Relaxed structures: InAl5N4As2

Biaxial strain was applied to InAl5N4As2 in the (0001) plane. Positive strain is tensile. Indices refer to the conventional cell of the ordered crystal (R3). The atoms and the rest of the lattice relaxed, so that the only stress is the imposed one.

InAl5N4As2 (R3), relaxed in vdW-DF3-opt2 (Quantum ESPRESSO):
{"group": "R3", "cell": {"a": 6.049, "c": 18.146}, "sites": [["Al", "3a", 0, 0, 0.2959], ["Al", "3a", 0, 0, 0.9813], ["Al", "9b", 0.0302, 0.6674, 0.1828], ["As", "3a", 0, 0, 0.1194], ["As", "3a", 0, 0, 0.7887], ["In", "3a", 0, 0, 0.6478], ["N", "3a", 0, 0, 0.5201], ["N", "9b", 0.0004, 0.6132, 0.6195]]}

InAl5N4As2 (R3), relaxed in LDA (CP2K):
{"group": "R3", "cell": {"a": 5.969, "c": 17.966}, "sites": [["Al", "3a", 0, 0, 0.2935], ["Al", "3a", 0, 0, 0.9806], ["Al", "9b", 0.0307, 0.6668, 0.1832], ["As", "3a", 0, 0, 0.1199], ["As", "3a", 0, 0, 0.7892], ["In", "3a", 0, 0, 0.648], ["N", "3a", 0, 0, 0.5212], ["N", "9b", 0.0006, 0.6137, 0.6194]]}

InAl5N4As2 (R3), +0.8% biaxial strain in the (0001) plane, relaxed in r2SCAN (our DFT code):
{"group": "R3", "cell": {"a": 6.064, "c": 18.031}, "sites": [["Al", "3a", 0, 0, 0.0194], ["Al", "3a", 0, 0, 0.7074], ["Al", "9b", 0.0316, 0.6672, 0.15], ["As", "3a", 0, 0, 0.2107], ["As", "3a", 0, 0, 0.8794], ["In", "3a", 0, 0, 0.3521], ["N", "3a", 0, 0, 0.4789], ["N", "9b", 0.0553, 0.7217, 0.714]]}

InAl5N4As2 (R3), +0.8% biaxial strain in the (0001) plane, relaxed in PBEsol (our DFT code):
{"group": "R3", "cell": {"a": 6.067, "c": 18.027}, "sites": [["Al", "3a", 0, 0, 0.0198], ["Al", "3a", 0, 0, 0.7073], ["Al", "9b", 0.0311, 0.667, 0.15], ["As", "3a", 0, 0, 0.211], ["As", "3a", 0, 0, 0.8797], ["In", "3a", 0, 0, 0.3524], ["N", "3a", 0, 0, 0.4788], ["N", "9b", 0.0546, 0.7208, 0.7137]]}

InAl5N4As2 (R3), +0.8% biaxial strain in the (0001) plane, relaxed in vdW-DF3-opt2 (Quantum ESPRESSO):
{"group": "R3", "cell": {"a": 6.097, "c": 18.06}, "sites": [["Al", "3a", 0, 0, 0.2951], ["Al", "3a", 0, 0, 0.9808], ["Al", "9b", 0.0313, 0.6678, 0.1827], ["As", "3a", 0, 0, 0.1199], ["As", "3a", 0, 0, 0.7896], ["In", "3a", 0, 0, 0.648], ["N", "3a", 0, 0, 0.5199], ["N", "9b", 0.0001, 0.6122, 0.6195]]}

InAl5N4As2 (R3), +0.8% biaxial strain in the (0001) plane, relaxed in LDA (CP2K):
{"group": "R3", "cell": {"a": 6.017, "c": 17.882}, "sites": [["Al", "3a", 0, 0, 0.0199], ["Al", "3a", 0, 0, 0.7073], ["Al", "9b", 0.0004, 0.6984, 0.4835], ["As", "3a", 0, 0, 0.21], ["As", "3a", 0, 0, 0.8796], ["In", "3a", 0, 0, 0.3518], ["N", "3a", 0, 0, 0.479], ["N", "9b", 0.0541, 0.7205, 0.7139]]}

InAl5N4As2 (R3), +1.6% biaxial strain in the (0001) plane, relaxed in r2SCAN (our DFT code):
{"group": "R3", "cell": {"a": 6.113, "c": 17.956}, "sites": [["Al", "3a", 0, 0, 0.0198], ["Al", "3a", 0, 0, 0.7084], ["Al", "9b", 0.0323, 0.6671, 0.15], ["As", "3a", 0, 0, 0.21], ["As", "3a", 0, 0, 0.8789], ["In", "3a", 0, 0, 0.3519], ["N", "3a", 0, 0, 0.4789], ["N", "9b", 0.0562, 0.7227, 0.714]]}

InAl5N4As2 (R3), +1.6% biaxial strain in the (0001) plane, relaxed in PBEsol (our DFT code):
{"group": "R3", "cell": {"a": 6.115, "c": 17.942}, "sites": [["Al", "3a", 0, 0, 0.2918], ["Al", "3a", 0, 0, 0.9797], ["Al", "9b", 0.0319, 0.6667, 0.1833], ["As", "3a", 0, 0, 0.1207], ["As", "3a", 0, 0, 0.7899], ["In", "3a", 0, 0, 0.6479], ["N", "3a", 0, 0, 0.521], ["N", "9b", 0.0002, 0.6115, 0.6197]]}

InAl5N4As2 (R3), +1.6% biaxial strain in the (0001) plane, relaxed in vdW-DF3-opt2 (Quantum ESPRESSO):
{"group": "R3", "cell": {"a": 6.146, "c": 17.979}, "sites": [["Al", "3a", 0, 0, 0.0196], ["Al", "3a", 0, 0, 0.7057], ["Al", "9b", 0.0013, 0.6989, 0.484], ["As", "3a", 0, 0, 0.2096], ["As", "3a", 0, 0, 0.8796], ["In", "3a", 0, 0, 0.3518], ["N", "3a", 0, 0, 0.4803], ["N", "9b", 0.0002, 0.6115, 0.3804]]}

InAl5N4As2 (R3), +1.6% biaxial strain in the (0001) plane, relaxed in LDA (CP2K):
{"group": "R3", "cell": {"a": 6.065, "c": 17.792}, "sites": [["Al", "3a", 0, 0, 0.0203], ["Al", "3a", 0, 0, 0.7078], ["Al", "9b", 0.0009, 0.6995, 0.4836], ["As", "3a", 0, 0, 0.2092], ["As", "3a", 0, 0, 0.8792], ["In", "3a", 0, 0, 0.3516], ["N", "3a", 0, 0, 0.4794], ["N", "9b", 0.0002, 0.6123, 0.3805]]}

InAl5N4As2 (R3), +2.4% biaxial strain in the (0001) plane, relaxed in r2SCAN (our DFT code):
{"group": "R3", "cell": {"a": 6.161, "c": 17.88}, "sites": [["Al", "3a", 0, 0, 0.0202], ["Al", "3a", 0, 0, 0.7092], ["Al", "9b", 0.0329, 0.6669, 0.15], ["As", "3a", 0, 0, 0.2093], ["As", "3a", 0, 0, 0.8784], ["In", "3a", 0, 0, 0.3517], ["N", "3a", 0, 0, 0.479], ["N", "9b", 0.0002, 0.6097, 0.3807]]}

InAl5N4As2 (R3), +2.4% biaxial strain in the (0001) plane, relaxed in PBEsol (our DFT code):
{"group": "R3", "cell": {"a": 6.163, "c": 17.859}, "sites": [["Al", "3a", 0, 0, 0.2911], ["Al", "3a", 0, 0, 0.9792], ["Al", "9b", 0.0329, 0.6671, 0.1832], ["As", "3a", 0, 0, 0.1211], ["As", "3a", 0, 0, 0.7907], ["In", "3a", 0, 0, 0.6481], ["N", "3a", 0, 0, 0.5209], ["N", "9b", 0.0563, 0.7228, 0.9531]]}

InAl5N4As2 (R3), +2.4% biaxial strain in the (0001) plane, relaxed in vdW-DF3-opt2 (Quantum ESPRESSO):
{"group": "R3", "cell": {"a": 6.194, "c": 17.9}, "sites": [["Al", "3a", 0, 0, 0.2936], ["Al", "3a", 0, 0, 0.98], ["Al", "9b", 0.0332, 0.6683, 0.1826], ["As", "3a", 0, 0, 0.1208], ["As", "3a", 0, 0, 0.7911], ["In", "3a", 0, 0, 0.6484], ["N", "3a", 0, 0, 0.5196], ["N", "9b", 0.0565, 0.7226, 0.9529]]}

InAl5N4As2 (R3), +2.4% biaxial strain in the (0001) plane, relaxed in LDA (CP2K):
{"group": "R3", "cell": {"a": 6.112, "c": 17.713}, "sites": [["Al", "3a", 0, 0, 0.2914], ["Al", "3a", 0, 0, 0.9792], ["Al", "9b", 0.0337, 0.6678, 0.183], ["As", "3a", 0, 0, 0.1212], ["As", "3a", 0, 0, 0.7916], ["In", "3a", 0, 0, 0.6486], ["N", "3a", 0, 0, 0.5205], ["N", "9b", 0.0555, 0.7217, 0.9529]]}

InAl5N4As2 (R3), +2.4% biaxial strain in the (0001) plane, other dimensions held, relaxed in r2SCAN (our DFT code):
{"group": "R3", "cell": {"a": 6.161, "c": 18.118}, "sites": [["Al", "3a", 0, 0, 0.0202], ["Al", "3a", 0, 0, 0.7098], ["Al", "9b", 0.0331, 0.6676, 0.1496], ["As", "3a", 0, 0, 0.2098], ["As", "3a", 0, 0, 0.8782], ["In", "3a", 0, 0, 0.3518], ["N", "3a", 0, 0, 0.4777], ["N", "9b", 0.0577, 0.7241, 0.7146]]}

InAl5N4As2 (R3), +2.4% biaxial strain in the (0001) plane, other dimensions held, relaxed in PBEsol (our DFT code):
{"group": "R3", "cell": {"a": 6.163, "c": 18.115}, "sites": [["Al", "3a", 0, 0, 0.2903], ["Al", "3a", 0, 0, 0.9793], ["Al", "9b", 0.0006, 0.6994, 0.5171], ["As", "3a", 0, 0, 0.1214], ["As", "3a", 0, 0, 0.79], ["In", "3a", 0, 0, 0.648], ["N", "3a", 0, 0, 0.5224], ["N", "9b", 0.0005, 0.6101, 0.6191]]}

InAl5N4As2 (R3), +2.4% biaxial strain in the (0001) plane, other dimensions held, relaxed in vdW-DF3-opt2 (Quantum ESPRESSO):
{"group": "R3", "cell": {"a": 6.194, "c": 18.143}, "sites": [["Al", "3a", 0, 0, 0.2928], ["Al", "3a", 0, 0, 0.9801], ["Al", "9b", 0.0325, 0.6675, 0.183], ["As", "3a", 0, 0, 0.1209], ["As", "3a", 0, 0, 0.7906], ["In", "3a", 0, 0, 0.6484], ["N", "3a", 0, 0, 0.521], ["N", "9b", 0.0569, 0.7235, 0.9523]]}

InAl5N4As2 (R3), +2.4% biaxial strain in the (0001) plane, other dimensions held, relaxed in LDA (CP2K):
{"group": "R3", "cell": {"a": 6.112, "c": 17.959}, "sites": [["Al", "3a", 0, 0, 0.2906], ["Al", "3a", 0, 0, 0.9794], ["Al", "9b", 0.0329, 0.6668, 0.1834], ["As", "3a", 0, 0, 0.1215], ["As", "3a", 0, 0, 0.7909], ["In", "3a", 0, 0, 0.6485], ["N", "3a", 0, 0, 0.5219], ["N", "9b", 0.0001, 0.6109, 0.6189]]}
